Relaxed structures: Ge5Si3

Biaxial strain was applied to Ge5Si3 in the (001) plane. Positive strain is tensile. Indices refer to the conventional cell of the ordered crystal (Cm). On the hexagonal axes of the simpler crystal in which Si and Ge aren't told apart, (001) is of the type {20-21}. The atoms and the rest of the lattice relaxed, so that the only stress is the imposed one.

Ge5Si3 (Cm), -1.5% biaxial strain in the (001) plane, relaxed in PBE (GPAW):
{"group": "Cm", "cell": {"a": 26.753, "b": 3.923, "c": 6.922, "beta": 104.16}, "sites": [["Ge", "2a", 0.0155, 0, 0.3498], ["Ge", "2a", 0.1094, 0.5, 0.9443], ["Ge", "2a", 0.1105, 0, 0.4456], ["Ge", "2a", 0.1431, 0, 0.8086], ["Ge", "2a", 0.1433, 0.5, 0.308], ["Ge", "2a", 0.3573, 0.5, 0.1921], ["Ge", "2a", 0.3887, 0.5, 0.5593], ["Ge", "2a", 0.3889, 0, 0.0482], ["Ge", "2a", 0.4841, 0, 0.1449], ["Ge", "2a", 0.4843, 0.5, 0.6564], ["Si", "2a", 0.0161, 0.5, 0.8498], ["Si", "2a", 0.2364, 0, 0.9026], ["Si", "2a", 0.2366, 0.5, 0.403], ["Si", "2a", 0.2641, 0.5, 0.0979], ["Si", "2a", 0.2652, 0, 0.5988], ["Si", "2a", 0.3567, 0, 0.6909]]}

Ge5Si3 (Cm), -3% biaxial strain in the (001) plane, relaxed in PBE (GPAW):
{"group": "Cm", "cell": {"a": 26.346, "b": 3.863, "c": 6.968, "beta": 103.67}, "sites": [["Ge", "2a", 0.0152, 0, 0.3507], ["Ge", "2a", 0.1095, 0.5, 0.9466], ["Ge", "2a", 0.1105, 0, 0.4477], ["Ge", "2a", 0.1431, 0, 0.8067], ["Ge", "2a", 0.1433, 0.5, 0.3065], ["Ge", "2a", 0.3574, 0.5, 0.1934], ["Ge", "2a", 0.3885, 0.5, 0.5569], ["Ge", "2a", 0.3888, 0, 0.0455], ["Ge", "2a", 0.4841, 0, 0.1442], ["Ge", "2a", 0.4844, 0.5, 0.6561], ["Si", "2a", 0.016, 0.5, 0.8505], ["Si", "2a", 0.2366, 0, 0.9022], ["Si", "2a", 0.2369, 0.5, 0.4029], ["Si", "2a", 0.2638, 0.5, 0.0982], ["Si", "2a", 0.265, 0, 0.5995], ["Si", "2a", 0.3567, 0, 0.6922]]}

Ge5Si3 (Cm), -4.5% biaxial strain in the (001) plane, relaxed in PBE (GPAW):
{"group": "Cm", "cell": {"a": 25.938, "b": 3.803, "c": 7.033, "beta": 103.27}, "sites": [["Ge", "2a", 0.0149, 0, 0.352], ["Ge", "2a", 0.1098, 0.5, 0.9492], ["Ge", "2a", 0.1106, 0, 0.4502], ["Ge", "2a", 0.1432, 0, 0.8047], ["Ge", "2a", 0.1433, 0.5, 0.3045], ["Ge", "2a", 0.3576, 0.5, 0.1952], ["Ge", "2a", 0.3882, 0.5, 0.5543], ["Ge", "2a", 0.3885, 0, 0.0421], ["Ge", "2a", 0.4842, 0, 0.1431], ["Ge", "2a", 0.4844, 0.5, 0.6558], ["Si", "2a", 0.016, 0.5, 0.8515], ["Si", "2a", 0.2372, 0, 0.9021], ["Si", "2a", 0.2374, 0.5, 0.4026], ["Si", "2a", 0.2635, 0.5, 0.099], ["Si", "2a", 0.2646, 0, 0.6001], ["Si", "2a", 0.3567, 0, 0.6935]]}

Ge5Si3 (Cm), -4.5% biaxial strain in the (001) plane, other dimensions held, relaxed in PBE (GPAW):
{"group": "Cm", "cell": {"a": 25.938, "b": 3.803, "c": 6.864, "beta": 104.04}, "sites": [["Ge", "2a", 0.0151, 0, 0.3516], ["Ge", "2a", 0.1096, 0.5, 0.9465], ["Ge", "2a", 0.1104, 0, 0.4474], ["Ge", "2a", 0.1431, 0, 0.8063], ["Ge", "2a", 0.1433, 0.5, 0.3062], ["Ge", "2a", 0.3575, 0.5, 0.1934], ["Ge", "2a", 0.3884, 0.5, 0.5564], ["Ge", "2a", 0.3889, 0, 0.045], ["Ge", "2a", 0.4842, 0, 0.144], ["Ge", "2a", 0.4842, 0.5, 0.6561], ["Si", "2a", 0.0161, 0.5, 0.8509], ["Si", "2a", 0.2368, 0, 0.9021], ["Si", "2a", 0.2372, 0.5, 0.4031], ["Si", "2a", 0.2637, 0.5, 0.0986], ["Si", "2a", 0.2648, 0, 0.6002], ["Si", "2a", 0.3567, 0, 0.6921]]}
